Relaxed structures: In2PAs

Biaxial strain was applied to In2PAs in the (001) plane. Positive strain is tensile. Indices refer to the conventional cell of the ordered crystal (Pm). On the cubic axes of the simpler crystal in which P and As aren't told apart, (001) is of the type {111}. The atoms and the rest of the lattice relaxed, so that the only stress is the imposed one.

In2PAs (Pm), relaxed in r2SCAN (VASP):
{"group": "Pm", "cell": {"a": 7.355, "b": 4.248, "c": 10.395, "beta": 90.04}, "sites": [["As", "1a", 0.3365, 0, 0.42], ["As", "1a", 0.9977, 0, 0.7471], ["As", "1b", 0.1677, 0.5, 0.0839], ["In", "1a", 0.3404, 0, 0.6732], ["In", "1a", 0.6713, 0, 0.3292], ["In", "1a", 0.9933, 0, 0.0002], ["In", "1b", 0.1611, 0.5, 0.3375], ["In", "1b", 0.507, 0.5, 0.9997], ["In", "1b", 0.8263, 0.5, 0.6602], ["P", "1a", 0.6661, 0, 0.0828], ["P", "1b", 0.5028, 0.5, 0.7528], ["P", "1b", 0.8297, 0.5, 0.4133]]}

In2PAs (Pm), relaxed in PBEsol (VASP):
{"group": "Pm", "cell": {"a": 7.327, "b": 4.232, "c": 10.354, "beta": 90.05}, "sites": [["As", "1a", 0.3363, 0, 0.4203], ["As", "1a", 0.998, 0, 0.7469], ["As", "1b", 0.1679, 0.5, 0.0839], ["In", "1a", 0.3412, 0, 0.6737], ["In", "1a", 0.6711, 0, 0.329], ["In", "1a", 0.993, 0, 0.0002], ["In", "1b", 0.1604, 0.5, 0.3377], ["In", "1b", 0.5075, 0.5, 0.9997], ["In", "1b", 0.8263, 0.5, 0.6598], ["P", "1a", 0.666, 0, 0.0828], ["P", "1b", 0.5034, 0.5, 0.753], ["P", "1b", 0.8291, 0.5, 0.413]]}

In2PAs (Pm), +0.8% biaxial strain in the (001) plane, relaxed in r2SCAN (VASP):
{"group": "Pm", "cell": {"a": 7.414, "b": 4.283, "c": 10.347, "beta": 90.04}, "sites": [["As", "1a", 0.3364, 0, 0.4191], ["As", "1a", 0.9979, 0, 0.7464], ["As", "1b", 0.1675, 0.5, 0.0832], ["In", "1a", 0.3405, 0, 0.6736], ["In", "1a", 0.6715, 0, 0.33], ["In", "1a", 0.9933, 0, 0.0009], ["In", "1b", 0.161, 0.5, 0.3381], ["In", "1b", 0.507, 0.5, 0.0004], ["In", "1b", 0.8263, 0.5, 0.6611], ["P", "1a", 0.6662, 0, 0.0822], ["P", "1b", 0.5027, 0.5, 0.7522], ["P", "1b", 0.8299, 0.5, 0.4128]]}

In2PAs (Pm), +0.8% biaxial strain in the (001) plane, relaxed in PBEsol (VASP):
{"group": "Pm", "cell": {"a": 7.385, "b": 4.266, "c": 10.301, "beta": 90.04}, "sites": [["As", "1a", 0.3361, 0, 0.4191], ["As", "1a", 0.9983, 0, 0.746], ["As", "1b", 0.1677, 0.5, 0.083], ["In", "1a", 0.3413, 0, 0.6741], ["In", "1a", 0.6713, 0, 0.33], ["In", "1a", 0.9929, 0, 0.0009], ["In", "1b", 0.1602, 0.5, 0.3384], ["In", "1b", 0.5075, 0.5, 0.0006], ["In", "1b", 0.8262, 0.5, 0.661], ["P", "1a", 0.6662, 0, 0.0821], ["P", "1b", 0.5031, 0.5, 0.7523], ["P", "1b", 0.8293, 0.5, 0.4126]]}

In2PAs (Pm), +1.6% biaxial strain in the (001) plane, relaxed in r2SCAN (VASP):
{"group": "Pm", "cell": {"a": 7.472, "b": 4.317, "c": 10.3, "beta": 90.04}, "sites": [["As", "1a", 0.3362, 0, 0.4183], ["As", "1a", 0.998, 0, 0.7456], ["As", "1b", 0.1674, 0.5, 0.0824], ["In", "1a", 0.3406, 0, 0.674], ["In", "1a", 0.6716, 0, 0.3307], ["In", "1a", 0.9932, 0, 0.0015], ["In", "1b", 0.1608, 0.5, 0.3387], ["In", "1b", 0.507, 0.5, 0.0011], ["In", "1b", 0.8263, 0.5, 0.662], ["P", "1a", 0.6663, 0, 0.0816], ["P", "1b", 0.5025, 0.5, 0.7516], ["P", "1b", 0.83, 0.5, 0.4124]]}

In2PAs (Pm), +1.6% biaxial strain in the (001) plane, relaxed in PBEsol (VASP):
{"group": "Pm", "cell": {"a": 7.444, "b": 4.3, "c": 10.252, "beta": 90.04}, "sites": [["As", "1a", 0.3361, 0, 0.4182], ["As", "1a", 0.9983, 0, 0.7452], ["As", "1b", 0.1676, 0.5, 0.0822], ["In", "1a", 0.3411, 0, 0.6746], ["In", "1a", 0.6716, 0, 0.3308], ["In", "1a", 0.993, 0, 0.0016], ["In", "1b", 0.1602, 0.5, 0.3391], ["In", "1b", 0.5075, 0.5, 0.0013], ["In", "1b", 0.8261, 0.5, 0.6619], ["P", "1a", 0.6663, 0, 0.0814], ["P", "1b", 0.5027, 0.5, 0.7516], ["P", "1b", 0.8296, 0.5, 0.4121]]}

In2PAs (Pm), +2.4% biaxial strain in the (001) plane, relaxed in r2SCAN (VASP):
{"group": "Pm", "cell": {"a": 7.531, "b": 4.351, "c": 10.254, "beta": 90.04}, "sites": [["As", "1a", 0.3361, 0, 0.4174], ["As", "1a", 0.9982, 0, 0.7449], ["As", "1b", 0.1673, 0.5, 0.0817], ["In", "1a", 0.3406, 0, 0.6744], ["In", "1a", 0.6718, 0, 0.3314], ["In", "1a", 0.9932, 0, 0.002], ["In", "1b", 0.1607, 0.5, 0.3392], ["In", "1b", 0.507, 0.5, 0.0018], ["In", "1b", 0.8262, 0.5, 0.6629], ["P", "1a", 0.6664, 0, 0.0811], ["P", "1b", 0.5024, 0.5, 0.7511], ["P", "1b", 0.8301, 0.5, 0.412]]}

In2PAs (Pm), +2.4% biaxial strain in the (001) plane, relaxed in PBEsol (VASP):
{"group": "Pm", "cell": {"a": 7.502, "b": 4.334, "c": 10.206, "beta": 90.05}, "sites": [["As", "1a", 0.3361, 0, 0.4173], ["As", "1a", 0.9982, 0, 0.7445], ["As", "1b", 0.1675, 0.5, 0.0814], ["In", "1a", 0.3409, 0, 0.675], ["In", "1a", 0.672, 0, 0.3315], ["In", "1a", 0.9929, 0, 0.0023], ["In", "1b", 0.1603, 0.5, 0.3397], ["In", "1b", 0.5075, 0.5, 0.002], ["In", "1b", 0.8259, 0.5, 0.6628], ["P", "1a", 0.6664, 0, 0.0809], ["P", "1b", 0.5024, 0.5, 0.751], ["P", "1b", 0.8299, 0.5, 0.4116]]}

In2PAs (Pm), +2.4% biaxial strain in the (001) plane, other dimensions held, relaxed in r2SCAN (VASP):
{"group": "Pm", "cell": {"a": 7.531, "b": 4.351, "c": 10.395, "beta": 90.04}, "sites": [["As", "1a", 0.336, 0, 0.4183], ["As", "1a", 0.998, 0, 0.7459], ["As", "1b", 0.1673, 0.5, 0.0825], ["In", "1a", 0.3405, 0, 0.6737], ["In", "1a", 0.6716, 0, 0.3306], ["In", "1a", 0.9932, 0, 0.0014], ["In", "1b", 0.1608, 0.5, 0.3384], ["In", "1b", 0.507, 0.5, 0.0008], ["In", "1b", 0.8264, 0.5, 0.662], ["P", "1a", 0.6664, 0, 0.0819], ["P", "1b", 0.5026, 0.5, 0.7517], ["P", "1b", 0.8301, 0.5, 0.4127]]}

In2PAs (Pm), +2.4% biaxial strain in the (001) plane, other dimensions held, relaxed in PBEsol (VASP):
{"group": "Pm", "cell": {"a": 7.502, "b": 4.334, "c": 10.354, "beta": 90.05}, "sites": [["As", "1a", 0.3361, 0, 0.4183], ["As", "1a", 0.998, 0, 0.7456], ["As", "1b", 0.1674, 0.5, 0.0823], ["In", "1a", 0.3408, 0, 0.6743], ["In", "1a", 0.6718, 0, 0.3307], ["In", "1a", 0.9928, 0, 0.0016], ["In", "1b", 0.1604, 0.5, 0.3387], ["In", "1b", 0.5074, 0.5, 0.001], ["In", "1b", 0.8261, 0.5, 0.6618], ["P", "1a", 0.6663, 0, 0.0817], ["P", "1b", 0.5027, 0.5, 0.7516], ["P", "1b", 0.83, 0.5, 0.4124]]}
